Relaxed structures: Sn3Ge5

Shear strain was applied to Sn3Ge5 between [100] and [010]. The strain is the decrease of the right angle between them, in hundredths of a radian. Indices refer to the conventional cell of the ordered crystal (Pm). On the hexagonal axes of the simpler crystal in which Ge and Sn aren't told apart, [010] is of the type <11-20> and [100] is of the type <10-10>. Only the atoms relaxed in the strained cells.

Sn3Ge5 (Pm), relaxed in PBEsol (GPAW):
{"group": "Pm", "cell": {"a": 7.341, "b": 4.248, "c": 13.898, "beta": 90.04}, "sites": [["Ge", "1a", 0.0011, 0, 0.5918], ["Ge", "1a", 0.0028, 0, 0.1037], ["Ge", "1a", 0.3346, 0, 0.8451], ["Ge", "1a", 0.6657, 0, 0.1504], ["Ge", "1b", 0.1704, 0.5, 0.1578], ["Ge", "1b", 0.1788, 0.5, 0.3383], ["Ge", "1b", 0.487, 0.5, 0.4066], ["Ge", "1b", 0.4956, 0.5, 0.584], ["Ge", "1b", 0.5, 0.5, 0.1], ["Ge", "1b", 0.8334, 0.5, 0.8452], ["Sn", "1a", 0.0012, 0, 0.9122], ["Sn", "1a", 0.0117, 0, 0.4042], ["Sn", "1a", 0.3347, 0, 0.6553], ["Sn", "1a", 0.654, 0, 0.3407], ["Sn", "1b", 0.4999, 0.5, 0.9109], ["Sn", "1b", 0.8291, 0.5, 0.6537]]}

Sn3Ge5 (Pm), relaxed in r2SCAN (VASP):
{"group": "Pm", "cell": {"a": 7.362, "b": 4.258, "c": 13.944, "beta": 90.09}, "sites": [["Ge", "1a", 0.0013, 0, 0.5919], ["Ge", "1a", 0.0023, 0, 0.1037], ["Ge", "1a", 0.3345, 0, 0.8448], ["Ge", "1a", 0.6654, 0, 0.1507], ["Ge", "1b", 0.1707, 0.5, 0.1585], ["Ge", "1b", 0.1795, 0.5, 0.3385], ["Ge", "1b", 0.4869, 0.5, 0.4068], ["Ge", "1b", 0.4953, 0.5, 0.5838], ["Ge", "1b", 0.4997, 0.5, 0.0997], ["Ge", "1b", 0.833, 0.5, 0.8451], ["Sn", "1a", 0.0013, 0, 0.912], ["Sn", "1a", 0.0123, 0, 0.4044], ["Sn", "1a", 0.3348, 0, 0.6551], ["Sn", "1a", 0.6537, 0, 0.3408], ["Sn", "1b", 0.4997, 0.5, 0.9108], ["Sn", "1b", 0.8295, 0.5, 0.6536]]}

Sn3Ge5 (Pm), relaxed in PBE (CP2K):
{"group": "Pm", "cell": {"a": 7.486, "b": 4.331, "c": 14.172, "beta": 90.07}, "sites": [["Ge", "1a", 0.0015, 0, 0.5915], ["Ge", "1a", 0.0026, 0, 0.1037], ["Ge", "1a", 0.3345, 0, 0.8451], ["Ge", "1a", 0.6654, 0, 0.1508], ["Ge", "1b", 0.1709, 0.5, 0.1583], ["Ge", "1b", 0.1793, 0.5, 0.3386], ["Ge", "1b", 0.4865, 0.5, 0.4067], ["Ge", "1b", 0.4954, 0.5, 0.5836], ["Ge", "1b", 0.5, 0.5, 0.0997], ["Ge", "1b", 0.8331, 0.5, 0.8454], ["Sn", "1a", 0.0013, 0, 0.9121], ["Sn", "1a", 0.0117, 0, 0.404], ["Sn", "1a", 0.3346, 0, 0.655], ["Sn", "1a", 0.6539, 0, 0.3411], ["Sn", "1b", 0.4998, 0.5, 0.9108], ["Sn", "1b", 0.8295, 0.5, 0.6535]]}

Sn3Ge5 (Pm), +1.5% shear strain between [100] and [010], relaxed in PBEsol (GPAW):
16
Lattice="7.3409 0.0551 0.0006 0.0318 4.2485 0 -0.0104 -0.0001 13.8974" pbc="T T T"
Ge 3.686 2.145 1.39
Ge 0.05 4.243 1.44
Ge 4.916 4.27 2.092
Ge 1.265 2.12 2.191
Ge 1.326 2.125 4.698
Sn 4.831 4.273 4.737
Sn 0.085 0.007 5.618
Ge 3.587 2.155 5.652
Ge 3.644 2.143 8.115
Ge 0.034 4.242 8.223
Sn 2.45 0.026 9.112
Sn 6.094 2.18 9.085
Ge 2.448 0.038 11.748
Ge 6.125 2.189 11.743
Sn -0.002 0.004 12.678
Sn 3.678 2.156 12.662

Sn3Ge5 (Pm), +1.5% shear strain between [100] and [010], relaxed in PBE (CP2K):
16
Lattice="7.4867 0.0561 -0.0018 0.0325 4.3304 0 -0.0152 -0.0001 14.1733" pbc="T T T"
Ge 3.758 2.186 1.412
Ge 0.05 4.324 1.47
Ge 5.012 4.353 2.137
Ge 1.294 2.162 2.243
Ge 1.354 2.167 4.797
Sn 4.923 4.355 4.833
Sn 0.083 0.007 5.726
Ge 3.653 2.195 5.765
Ge 3.714 2.186 8.271
Ge 0.034 4.325 8.382
Sn 2.494 0.027 9.285
Sn 6.216 2.222 9.26
Ge 2.492 0.037 11.979
Ge 6.241 2.23 11.98
Sn -0.004 0.005 12.928
Sn 3.745 2.198 12.909

Sn3Ge5 (Pm), +3% shear strain between [100] and [010], relaxed in PBEsol (GPAW):
16
Lattice="7.3409 0.1102 0.0006 0.0637 4.2485 0 -0.0104 -0.0002 13.8974" pbc="T T T"
Ge 3.701 2.168 1.39
Ge 0.082 4.239 1.44
Ge 4.949 4.293 2.092
Ge 1.281 2.117 2.191
Ge 1.341 2.13 4.699
Sn 4.864 4.287 4.737
Sn 0.085 0.016 5.618
Ge 3.604 2.173 5.651
Ge 3.659 2.171 8.115
Ge 0.066 4.238 8.224
Sn 2.45 0.058 9.111
Sn 6.109 2.235 9.085
Ge 2.448 0.071 11.747
Ge 6.141 2.254 11.744
Sn -0.002 0.011 12.678
Sn 3.694 2.186 12.661

Sn3Ge5 (Pm), +3% shear strain between [100] and [010], relaxed in PBE (CP2K):
16
Lattice="7.4867 0.1123 -0.0018 0.065 4.3304 0 -0.0152 -0.0002 14.1733" pbc="T T T"
Ge 3.774 2.21 1.412
Ge 0.082 4.32 1.47
Ge 5.045 4.378 2.137
Ge 1.311 2.161 2.243
Ge 1.371 2.172 4.798
Sn 4.957 4.373 4.833
Sn 0.083 0.015 5.726
Ge 3.67 2.216 5.764
Ge 3.73 2.215 8.271
Ge 0.066 4.321 8.382
Sn 2.494 0.059 9.284
Sn 6.231 2.277 9.26
Ge 2.491 0.07 11.979
Ge 6.257 2.294 11.98
Sn -0.005 0.01 12.928
Sn 3.761 2.227 12.909

Sn3Ge5 (Pm), +4.5% shear strain between [100] and [010], relaxed in PBEsol (GPAW):
16
Lattice="7.3409 0.1653 0.0006 0.0955 4.2485 0 -0.0104 -0.0003 13.8974" pbc="T T T"
Ge 3.717 2.192 1.39
Ge 0.115 4.234 1.441
Ge 4.982 4.315 2.09
Ge 1.299 2.113 2.193
Ge 1.358 2.135 4.702
Sn 4.896 4.305 4.737
Sn 0.084 0.026 5.617
Ge 3.621 2.195 5.65
Ge 3.675 2.196 8.116
Ge 0.095 4.234 8.225
Sn 2.447 0.087 9.108
Sn 6.124 2.29 9.086
Ge 2.448 0.107 11.745
Ge 6.157 2.318 11.746
Sn 0 0.015 12.677
Sn 3.708 2.216 12.66

Sn3Ge5 (Pm), +4.5% shear strain between [100] and [010], relaxed in r2SCAN (VASP):
16
Lattice="7.3623 0.1657 -0.0029 0.0958 4.2587 0 -0.017 -0.0003 13.943" pbc="T T T"
Ge 3.725 2.198 1.389
Ge 0.112 4.247 1.446
Ge 4.994 4.329 2.098
Ge 1.305 2.125 2.209
Ge 1.365 2.137 4.72
Sn 4.905 4.32 4.749
Sn 0.084 0.023 5.638
Ge 3.627 2.207 5.671
Ge 3.683 2.2 8.138
Ge 0.094 4.242 8.252
Sn 2.451 0.087 9.133
Sn 6.142 2.294 9.112
Ge 2.447 0.103 11.779
Ge 6.166 2.321 11.782
Sn -0.006 0.013 12.716
Sn 3.711 2.218 12.696

Sn3Ge5 (Pm), +4.5% shear strain between [100] and [010], relaxed in PBE (CP2K):
16
Lattice="7.4867 0.1684 -0.0018 0.0974 4.3304 0 -0.0152 -0.0003 14.1733" pbc="T T T"
Ge 3.79 2.233 1.413
Ge 0.115 4.316 1.471
Ge 5.079 4.401 2.136
Ge 1.328 2.159 2.243
Ge 1.388 2.175 4.8
Sn 4.99 4.392 4.833
Sn 0.082 0.022 5.725
Ge 3.688 2.239 5.763
Ge 3.746 2.24 8.272
Ge 0.097 4.319 8.383
Sn 2.492 0.088 9.282
Sn 6.247 2.334 9.261
Ge 2.491 0.105 11.978
Ge 6.273 2.358 11.981
Sn -0.004 0.015 12.928
Sn 3.777 2.258 12.907
